Relaxed structures: Sc2GaAlO6

Biaxial strain was applied to Sc2GaAlO6 in the (10-10) plane. Positive strain is tensile. The atoms and the rest of the lattice relaxed, so that the only stress is the imposed one.

Sc2GaAlO6 (P-6m2), -1.5% biaxial strain in the (10-10) plane, relaxed in PBEsol (VASP):
{"group": "Amm2", "cell": {"a": 11.445, "b": 3.208, "c": 5.722}, "sites": [["Al", "2a", 0, 0, 0.3357], ["Ga", "2b", 0.5, 0, 0.6645], ["O", "2a", 0, 0, 0.0054], ["O", "2b", 0.5, 0, 0.9939], ["O", "4c", 0.1602, 0, 0.3318], ["O", "4c", 0.3305, 0, 0.6682], ["Sc", "4c", 0.245, 0, 0.0003]]}

Sc2GaAlO6 (P-6m2), -0.75% biaxial strain in the (10-10) plane, relaxed in PBEsol (VASP):
{"group": "Amm2", "cell": {"a": 11.532, "b": 3.232, "c": 5.681}, "sites": [["Al", "2a", 0, 0, 0.3345], ["Ga", "2b", 0.5, 0, 0.6656], ["O", "2a", 0, 0, 0.0027], ["O", "2b", 0.5, 0, 0.9969], ["O", "4c", 0.16, 0, 0.3326], ["O", "4c", 0.3307, 0, 0.6674], ["Sc", "4c", 0.245, 0, 0.0001]]}

Sc2GaAlO6 (P-6m2), +0.75% biaxial strain in the (10-10) plane, relaxed in PBEsol (VASP):
{"group": "Amm2", "cell": {"a": 11.706, "b": 3.281, "c": 5.601}, "sites": [["Al", "2a", 0, 0, 0.3322], ["Ga", "2b", 0.5, 0, 0.6678], ["O", "2a", 0, 0, 0.9972], ["O", "2b", 0.5, 0, 0.0032], ["O", "4c", 0.1595, 0, 0.3341], ["O", "4c", 0.331, 0, 0.6659], ["Sc", "4c", 0.2449, 0, 0.9999]]}

Sc2GaAlO6 (P-6m2), +1.5% biaxial strain in the (10-10) plane, relaxed in PBEsol (VASP):
{"group": "Amm2", "cell": {"a": 11.793, "b": 3.306, "c": 5.563}, "sites": [["Al", "2a", 0, 0, 0.6691], ["Ga", "2b", 0.5, 0, 0.331], ["O", "2a", 0, 0, 0.0057], ["O", "2b", 0.5, 0, 0.9935], ["O", "4c", 0.1592, 0, 0.6652], ["O", "4c", 0.3311, 0, 0.3348], ["Sc", "4c", 0.2448, 0, 0.0003]]}

Sc2GaAlO6 (P-6m2), +1.5% biaxial strain in the (10-10) plane, other dimensions held, relaxed in PBEsol (VASP):
{"group": "Amm2", "cell": {"a": 11.793, "b": 3.306, "c": 5.641}, "sites": [["Al", "2a", 0, 0, 0.6681], ["Ga", "2b", 0.5, 0, 0.332], ["O", "2a", 0, 0, 0.003], ["O", "2b", 0.5, 0, 0.9966], ["O", "4c", 0.1594, 0, 0.6661], ["O", "4c", 0.3308, 0, 0.3339], ["Sc", "4c", 0.2448, 0, 0.0002]]}
